Crystal record: Hf2ZrNi4Sb4 (I-42m)

The starting structure is a calculated one from the Open Quantum Materials Database.

Structure relaxed by r2SCAN in our DFT code. Also run on that structure: the hybrid HSE06 (our DFT code). Relaxed separately: PBEsol (our DFT code) and the machine-learned potential MACE-MPA-0.

Computing times, on virtual CPUs of a shared AMD EPYC server
Method | k-points | One run
r2SCAN (our DFT code) | 7×7×7 | 4.2 min on 1 CPU
r2SCAN (VASP) | 7×7×7 | not given
PBEsol (our DFT code) | 7×7×7 | 2.6 min on 1 CPU
TM (VASP) | 7×7×7 | not given
r2SCAN (our DFT code, second run) | 7×7×7 | 2 min on 1 CPU
HISS (our DFT code) | 7×7×7 | 3.1 min on 16 CPUs
HSE06 (our DFT code) | 7×7×7 | 1.7 min on 16 CPUs
MACE-MPA-0 | n/a | under 1 s on 1 CPU
PBEsol+DMFT (w2dynamics) | 6×6×6 | not given
One run is the wall time to compute the 11-atom cell from scratch, at fixed geometry with those k-points, plus any analysis of its bands, orbitals and charges, which differs between methods. DMFT's k-points and times are for primitive cells, which can have fewer atoms, and one run covers its bands and all the iterations of its loop.

The properties listed below are for a state with no moment on Ni. Spin-orbit coupling is left out of the properties listed below, though the crystal holds Sb. A review of the runs doubts the harmonic-mean electron mass from r2SCAN (our DFT code), PBEsol (our DFT code), r2SCAN (our DFT code, second run), HISS (our DFT code) and HSE06 (our DFT code), as the k-points may have missed a band edge, or a crossing of bands.

Property | Method and value
Band gap (eV) | r2SCAN gives 0.80, HSE06 gives 0.87, PBEsol gives 0.63
Formation energy (eV/atom) | r2SCAN gives −0.690, PBEsol gives −0.648, MACE-MPA-0 gives −0.592
Volume per atom (Å³) | r2SCAN gives 19.89, PBEsol gives 19.51, MACE-MPA-0 gives 20.15
Bulk modulus (GPa) | MACE-MPA-0 gives 118
Harmonic-mean electron mass (m_e) | r2SCAN gives 1.164, HSE06 gives 0.875, PBEsol gives 1.063
Harmonic-mean hole mass (m_e) | PBEsol gives 0.59
Highest TO phonon at Γ (cm⁻¹) | PBEsol gives 253, MACE-MPA-0 gives 236

In r2SCAN the gap is indirect. With 9×9×9 k-points in place of 7×7×7, r2SCAN gives a harmonic-mean electron mass of 0.885 m_e. Dynamical mean-field theory (PBEsol+DMFT in w2dynamics; U = 8.5 eV and J = 0.93 eV on Ni d; a static U of 2 eV on Sb p) describes the paramagnet at 600 K. Such results depend on U and J, and a gap is typically 0.6 eV off. The paramagnet is an insulator, whose states are 44% Ni d just below the gap and 29% just above. It has a gap of about 0.6 eV and no large unscreened d moment.

At 0 K, PBEsol finds no imaginary vibration at the zone centre.

data_Hf2ZrNi4Sb4
_symmetry_space_group_name_H-M 'I-42m'
_symmetry_Int_Tables_number 121
_cell_length_a 6.053
_cell_length_b 6.053
_cell_length_c 11.943
_cell_angle_alpha 90
_cell_angle_beta 90
_cell_angle_gamma 90
loop_
_atom_site_label
_atom_site_fract_x
_atom_site_fract_y
_atom_site_fract_z
Ni1 0.2601 0.2601 0.3703
Zr1 0 0 0
Sb1 0 0.5 0
Sb2 0 0 0.2631
Hf1 0 0.5 0.25